Relaxed structures: Co2Zn2SnSi

In Co2Zn2SnSi, a fraction x of the Si atoms was replaced by Ge. Every composition used one cell of 12 atoms with 2 of these sites, and the atoms and the lattice relaxed.

Co4Zn4Sn2SiGe (Imm2), relaxed in PBEsol (VASP):
{"group": "Imm2", "cell": {"a": 5.349, "b": 8.537, "c": 7.977}, "sites": [["Co", "4c", 0.2413, 0, 0.9919], ["Co", "4c", 0.2463, 0, 0.503], ["Ge", "2b", 0, 0.5, 0.7559], ["Si", "2a", 0, 0, 0.7535], ["Sn", "4d", 0, 0.2519, 0.4934], ["Zn", "2a", 0, 0, 0.2437], ["Zn", "2b", 0, 0.5, 0.2441], ["Zn", "4d", 0, 0.2512, 0.009]]}
